Nb2WZn (P4/mmm)

This crystal was built from Nb2MoZn (P4/mmm) by replacing Mo by W.

We optimised the atoms and lattice with plane-wave r2SCAN, keeping the symmetry. For comparison we relaxed it with the hybrid HSE06, PBEsol and the machine-learned potential PET-OMat-S.

Computing times, on virtual CPUs of a shared AMD EPYC server
Method | k-points | One run
r2SCAN | 12×12×7 | 42 s on 1 CPU
PBEsol | 12×12×7 | 23 s on 1 CPU
r2SCAN+rVV10 | 12×12×7 | 28 s on 1 CPU
HSE06 | 10×10×6 | 44 s on 4 CPUs
PET-OMat-S | n/a | under 1 s on 1 CPU
One run is the wall time to compute the 4-atom cell from scratch, at fixed geometry with those k-points, plus any analysis of its bands, orbitals and charges, which differs between methods.

The Fermi velocity is from interpolated bands, which at times puts it 10 to 20% too low. HSE06 tends to make a metal's bands too wide and its moments too large, so a GGA is often nearer to measurement. The density of states is a broadened average over interpolated bands, and can be 20% or more from the value at the Fermi level itself.

The crystal is tetragonal (P4/mmm). Its primitive cell in POSCAR format:
Nb2WZn
1.0
2.3219 0 2.3219
2.3219 0 -2.3219
0 6.11 0
Zn Nb W
1 2 1
Direct
0.5 0.5 0.5
0 0 0.2496
0 0 0.7504
0.5 0.5 0

Property | r2SCAN | HSE06 | PBEsol | PET-OMat-S
Formation energy (eV/atom) | −0.040 | −0.032 | −0.024 | 0.001
Volume per atom (Å³) | 16.47 | 16.44 | 16.12 | 16.84
Bulk modulus (GPa) | n/a | 191 | 197 | 172
Density of states at E_F (states/eV per atom) | 0.39 | 0.27 | 0.43 | n/a
Shear modulus (GPa) | n/a | 85 | 85 | 69
Debye temperature from elasticity (K) | n/a | 364 | 362 | 329
Highest phonon at Γ (cm⁻¹) | 229 | 233 | 230 | 219
Mean Fermi velocity (10⁵ m/s) | 4.1 | 4.6 | 4.0 | n/a

It has no band gap in r2SCAN. It has none in HSE06 either.

At 0 K, r2SCAN finds no imaginary vibration at the zone centre.